Relaxed structures: SrClBr

In SrClBr, every Sr atom was replaced by Ba or Pb. Each began in the structure of SrClBr, and the atoms and the lattice relaxed within its symmetry.

SrClBr (P4/nmm), relaxed in r2SCAN (VASP):
{"group": "P4/nmm", "origin": 2, "cell": {"a": 5.1, "c": 7.196}, "sites": [["Br", "2a", 0.25, 0.75, 0], ["Cl", "2b", 0.25, 0.75, 0.5], ["Sr", "2c", 0.25, 0.25, 0.7362]]}

SrClBr (P4/nmm), relaxed in PBEsol (VASP):
{"group": "P4/nmm", "origin": 2, "cell": {"a": 5.037, "c": 7.109}, "sites": [["Br", "2a", 0.25, 0.75, 0], ["Cl", "2b", 0.25, 0.75, 0.5], ["Sr", "2c", 0.25, 0.25, 0.7359]]}

SrClBr (P4/nmm), relaxed in LDA (Quantum ESPRESSO):
{"group": "P4/nmm", "origin": 2, "cell": {"a": 4.952, "c": 6.985}, "sites": [["Br", "2a", 0.25, 0.75, 0], ["Cl", "2b", 0.25, 0.75, 0.5], ["Sr", "2c", 0.25, 0.25, 0.7356]]}

SrClBr (P4/nmm), relaxed in MN15 (VASP):
{"group": "P4/nmm", "origin": 2, "cell": {"a": 5.096, "c": 7.174}, "sites": [["Br", "2a", 0.25, 0.75, 0], ["Cl", "2b", 0.25, 0.75, 0.5], ["Sr", "2c", 0.25, 0.25, 0.7355]]}

SrClBr (P4/nmm), relaxed in HSE06 (VASP):
{"group": "P4/nmm", "origin": 2, "cell": {"a": 5.109, "c": 7.211}, "sites": [["Br", "2a", 0.25, 0.75, 0], ["Cl", "2b", 0.25, 0.75, 0.5], ["Sr", "2c", 0.25, 0.25, 0.7364]]}

SrClBr (P4/nmm), relaxed in BLYP (SIESTA):
{"group": "P4/nmm", "origin": 2, "cell": {"a": 5.243, "c": 7.394}, "sites": [["Br", "2a", 0.25, 0.75, 0], ["Cl", "2b", 0.25, 0.75, 0.5], ["Sr", "2c", 0.25, 0.25, 0.7363]]}

BaClBr (P4/nmm), relaxed in r2SCAN (VASP):
{"group": "P4/nmm", "origin": 2, "cell": {"a": 5.327, "c": 7.519}, "sites": [["Ba", "2c", 0.25, 0.25, 0.7366], ["Br", "2a", 0.25, 0.75, 0], ["Cl", "2b", 0.25, 0.75, 0.5]]}

BaClBr (P4/nmm), relaxed in PBEsol (VASP):
{"group": "P4/nmm", "origin": 2, "cell": {"a": 5.243, "c": 7.402}, "sites": [["Ba", "2c", 0.25, 0.25, 0.7364], ["Br", "2a", 0.25, 0.75, 0], ["Cl", "2b", 0.25, 0.75, 0.5]]}

BaClBr (P4/nmm), relaxed in LDA (Quantum ESPRESSO):
{"group": "P4/nmm", "origin": 2, "cell": {"a": 5.182, "c": 7.313}, "sites": [["Ba", "2c", 0.25, 0.25, 0.7361], ["Br", "2a", 0.25, 0.75, 0], ["Cl", "2b", 0.25, 0.75, 0.5]]}

BaClBr (P4/nmm), relaxed in HSE06 (VASP):
{"group": "P4/nmm", "origin": 2, "cell": {"a": 5.329, "c": 7.527}, "sites": [["Ba", "2c", 0.25, 0.25, 0.7368], ["Br", "2a", 0.25, 0.75, 0], ["Cl", "2b", 0.25, 0.75, 0.5]]}

BaClBr (P4/nmm), relaxed in BLYP (SIESTA):
{"group": "P4/nmm", "origin": 2, "cell": {"a": 5.486, "c": 7.743}, "sites": [["Ba", "2c", 0.25, 0.25, 0.7367], ["Br", "2a", 0.25, 0.75, 0], ["Cl", "2b", 0.25, 0.75, 0.5]]}

PbClBr (P4/nmm), relaxed in r2SCAN (VASP):
{"group": "P4/nmm", "origin": 2, "cell": {"a": 5.089, "c": 7.173}, "sites": [["Br", "2a", 0.25, 0.75, 0], ["Cl", "2b", 0.25, 0.75, 0.5], ["Pb", "2c", 0.25, 0.25, 0.738]]}

PbClBr (P4/nmm), relaxed in PBEsol (VASP):
{"group": "P4/nmm", "origin": 2, "cell": {"a": 5.026, "c": 7.087}, "sites": [["Br", "2a", 0.25, 0.75, 0], ["Cl", "2b", 0.25, 0.75, 0.5], ["Pb", "2c", 0.25, 0.25, 0.7378]]}

PbClBr (P4/nmm), relaxed in LDA (Quantum ESPRESSO):
{"group": "P4/nmm", "origin": 2, "cell": {"a": 4.961, "c": 6.994}, "sites": [["Br", "2a", 0.25, 0.75, 0], ["Cl", "2b", 0.25, 0.75, 0.5], ["Pb", "2c", 0.25, 0.25, 0.7375]]}

PbClBr (P4/nmm), relaxed in HSE06 (VASP):
{"group": "P4/nmm", "origin": 2, "cell": {"a": 5.095, "c": 7.183}, "sites": [["Br", "2a", 0.25, 0.75, 0], ["Cl", "2b", 0.25, 0.75, 0.5], ["Pb", "2c", 0.25, 0.25, 0.7383]]}

PbClBr (P4/nmm), relaxed in BLYP (SIESTA):
{"group": "P4/nmm", "origin": 2, "cell": {"a": 5.265, "c": 7.422}, "sites": [["Br", "2a", 0.25, 0.75, 0], ["Cl", "2b", 0.25, 0.75, 0.5], ["Pb", "2c", 0.25, 0.25, 0.7375]]}

BaClBr (P4/nmm), held on the lattice of SrClBr, relaxed in r2SCAN (VASP):
{"group": "P4/nmm", "origin": 2, "cell": {"a": 5.1, "c": 7.196}, "sites": [["Ba", "2c", 0.25, 0.25, 0.736], ["Br", "2a", 0.25, 0.75, 0], ["Cl", "2b", 0.25, 0.75, 0.5]]}

BaClBr (P4/nmm), held on the lattice of SrClBr, relaxed in PBEsol (VASP):
{"group": "P4/nmm", "origin": 2, "cell": {"a": 5.037, "c": 7.109}, "sites": [["Ba", "2c", 0.25, 0.25, 0.7358], ["Br", "2a", 0.25, 0.75, 0], ["Cl", "2b", 0.25, 0.75, 0.5]]}

BaClBr (P4/nmm), held on the lattice of SrClBr, relaxed in LDA (Quantum ESPRESSO):
{"group": "P4/nmm", "origin": 2, "cell": {"a": 4.952, "c": 6.986}, "sites": [["Ba", "2c", 0.25, 0.25, 0.7356], ["Br", "2a", 0.25, 0.75, 0], ["Cl", "2b", 0.25, 0.75, 0.5]]}

BaClBr (P4/nmm), held on the lattice of SrClBr, relaxed in HSE06 (VASP):
{"group": "P4/nmm", "origin": 2, "cell": {"a": 5.109, "c": 7.211}, "sites": [["Ba", "2c", 0.25, 0.25, 0.7361], ["Br", "2a", 0.25, 0.75, 0], ["Cl", "2b", 0.25, 0.75, 0.5]]}

BaClBr (P4/nmm), held on the lattice of SrClBr, relaxed in BLYP (SIESTA):
{"group": "P4/nmm", "origin": 2, "cell": {"a": 5.243, "c": 7.394}, "sites": [["Ba", "2c", 0.25, 0.25, 0.7359], ["Br", "2a", 0.25, 0.75, 0], ["Cl", "2b", 0.25, 0.75, 0.5]]}
